Relaxed structures: Co6BSn2

Films of Co6BSn2 with (111) faces were cut to different thicknesses. Each has the bulk's composition, and bare surfaces. Indices refer to the conventional cell of the ordered crystal (Fm-3m). The in-plane lattice was held at the bulk's, and all atoms relaxed.

The (111) surface of Co6BSn2 (Fm-3m), 4.3 Å film, spin-polarized, relaxed in r2SCAN:
9
Lattice="5.2967 0 0 -2.6483 4.587 0 0 0 15.2322" pbc="T T F"
Sn 0 0 6.158
Co -1.234 2.346 6.585
Co 1.234 2.346 6.585
Co 0 4.483 6.585
B 2.648 1.529 7.616
Co 1.234 0.712 8.647
Co 4.063 0.712 8.647
Co 2.648 3.163 8.647
Sn 0 3.058 9.074

The (111) surface of Co6BSn2 (Fm-3m), 4.3 Å film, spin-polarized, relaxed in PBEsol:
9
Lattice="5.2627 0 0 -2.6314 4.5577 0 0 0 15.2322" pbc="T T F"
Sn 0 0 6.185
Co -1.198 2.347 6.654
Co 1.198 2.347 6.654
Co 0 4.421 6.654
B 2.631 1.519 7.616
Co 1.198 0.691 8.578
Co 4.065 0.691 8.578
Co 2.631 3.175 8.578
Sn 0 3.038 9.047

The (111) surface of Co6BSn2 (Fm-3m), 8.6 Å film, spin-polarized, relaxed in r2SCAN:
18
Lattice="5.2967 0 0 -2.6483 4.587 0 0 0 19.5292" pbc="T T F"
Sn 0 0 6.268
Co -1.26 2.331 6.508
Co 1.26 2.331 6.508
Co 0 4.513 6.508
B 2.648 1.529 7.604
Co 1.247 0.72 8.696
Co 4.049 0.72 8.696
Co 2.648 3.147 8.696
Sn 0 3.058 8.752
Co 0 1.44 10.833
Sn 2.648 1.529 10.777
Co -1.401 3.867 10.833
Co 1.401 3.867 10.833
B 0 3.058 11.925
Co 2.648 0.074 13.021
Co 1.389 2.256 13.021
Co 3.908 2.256 13.021
Sn 0 0 13.261

The (111) surface of Co6BSn2 (Fm-3m), 8.6 Å film, spin-polarized, relaxed in PBEsol:
18
Lattice="5.2627 0 0 -2.6314 4.5577 0 0 0 19.5292" pbc="T T F"
Sn 0 0 6.285
Co -1.235 2.325 6.604
Co 1.235 2.325 6.604
Co 0 4.464 6.604
B 2.631 1.519 7.619
Co 1.231 0.71 8.703
Co 4.032 0.71 8.703
Co 2.631 3.137 8.703
Sn 0 3.038 8.771
Co 0 1.421 10.826
Sn 2.631 1.519 10.758
Co -1.401 3.847 10.826
Co 1.401 3.847 10.826
B 0 3.038 11.91
Co 2.631 0.093 12.925
Co 1.396 2.232 12.925
Co 3.866 2.232 12.925
Sn 0 0 13.244

The (111) surface of Co6BSn2 (Fm-3m), 12.9 Å film, spin-polarized, relaxed in r2SCAN:
27
Lattice="5.2967 0 0 -2.6483 4.587 0 0 0 23.8262" pbc="T T F"
Sn 0 0 6.044
Co -1.267 2.327 6.408
Co 1.267 2.327 6.408
Co 0 4.521 6.408
B 2.648 1.529 7.51
Co 1.229 0.71 8.619
Co 4.067 0.71 8.619
Sn 0 3.058 8.636
Co 2.648 3.168 8.619
Co 0 1.48 10.764
Sn 2.648 1.529 10.846
Co -1.366 3.847 10.764
Co 1.366 3.847 10.764
B 0 3.058 11.913
Sn 0 0 12.98
Co 2.648 0.049 13.063
Co 1.366 2.269 13.063
Co 3.93 2.269 13.063
Co 1.419 0.819 15.207
Co 3.878 0.819 15.207
Co 2.648 2.948 15.207
Sn 0 3.058 15.19
B 0 0 16.316
Co 0 1.595 17.418
Co -1.267 3.789 17.418
Co 1.267 3.789 17.418
Sn 2.648 1.529 17.782

The (111) surface of Co6BSn2 (Fm-3m), 12.9 Å film, spin-polarized, relaxed in PBEsol:
27
Lattice="5.2627 0 0 -2.6314 4.5577 0 0 0 23.8262" pbc="T T F"
Sn 0 0 6.291
Co -1.24 2.322 6.59
Co 1.24 2.322 6.59
Co 0 4.471 6.59
B 2.631 1.519 7.616
Co 1.235 0.713 8.7
Co 4.028 0.713 8.7
Sn 0 3.038 8.747
Co 2.631 3.132 8.7
Co 0 1.45 10.799
Sn 2.631 1.519 10.809
Co -1.375 3.832 10.799
Co 1.375 3.832 10.799
B 0 3.038 11.913
Sn 0 0 13.017
Co 2.631 0.069 13.027
Co 1.375 2.244 13.027
Co 3.887 2.244 13.027
Co 1.396 0.806 15.126
Co 3.866 0.806 15.126
Co 2.631 2.945 15.126
Sn 0 3.038 15.08
B 0 0 16.211
Co 0 1.606 17.236
Co -1.24 3.755 17.236
Co 1.24 3.755 17.236
Sn 2.631 1.519 17.535

The (111) surface of Co6BSn2 (Fm-3m), 17.2 Å film, spin-polarized, relaxed in r2SCAN:
36
Lattice="5.2967 0 0 -2.6483 4.587 0 0 0 28.1232" pbc="T T F"
Sn 0 0 6.029
Co -1.266 2.327 6.397
Co 1.266 2.327 6.397
Co 0 4.52 6.397
B 2.648 1.529 7.496
Co 1.23 0.71 8.603
Co 4.067 0.71 8.603
Sn 0 3.058 8.625
Co 2.648 3.167 8.603
Co 0 1.476 10.747
Co -1.37 3.849 10.747
Co 1.37 3.849 10.747
Sn 2.648 1.529 10.827
B 0 3.058 11.906
Sn 0 0 12.98
Co 2.648 0.057 13.017
Co 1.374 2.265 13.017
Co 3.923 2.265 13.017
Co 1.374 0.793 15.106
Co 3.923 0.793 15.106
Co 2.648 3.001 15.106
Sn 0 3.058 15.143
B 0 0 16.217
Sn 2.648 1.529 17.297
Co 0 1.582 17.376
Co -1.278 3.796 17.376
Co 1.278 3.796 17.376
Sn 0 0 19.498
Co -1.23 2.348 19.52
Co 1.23 2.348 19.52
Co 0 4.478 19.52
B 2.648 1.529 20.627
Co 1.266 0.731 21.726
Co 4.031 0.731 21.726
Co 2.648 3.125 21.726
Sn 0 3.058 22.095

The (111) surface of Co6BSn2 (Fm-3m), 17.2 Å film, spin-polarized, relaxed in PBEsol:
36
Lattice="5.2627 0 0 -2.6314 4.5577 0 0 0 28.1232" pbc="T T F"
Sn 0 0 6.288
Co -1.24 2.323 6.586
Co 1.24 2.323 6.586
Co 0 4.47 6.586
B 2.631 1.519 7.612
Co 1.236 0.714 8.697
Co 4.027 0.714 8.697
Sn 0 3.038 8.743
Co 2.631 3.131 8.697
Co 0 1.452 10.794
Sn 2.631 1.519 10.814
Co -1.374 3.832 10.794
Co 1.374 3.832 10.794
B 0 3.038 11.908
Sn 0 0 12.998
Co 2.631 0.062 13.025
Co 1.369 2.248 13.025
Co 3.893 2.248 13.025
Co 1.369 0.791 15.098
Co 3.893 0.791 15.098
Sn 0 3.038 15.126
Co 2.631 2.977 15.098
B 0 0 16.215
Sn 2.631 1.519 17.309
Co 0 1.587 17.329
Co -1.257 3.764 17.329
Co 1.257 3.764 17.329
Sn 0 0 19.381
Co -1.236 2.325 19.426
Co 1.236 2.325 19.426
Co 0 4.466 19.426
B 2.631 1.519 20.511
Co 1.24 0.716 21.538
Co 4.023 0.716 21.538
Co 2.631 3.126 21.538
Sn 0 3.038 21.835
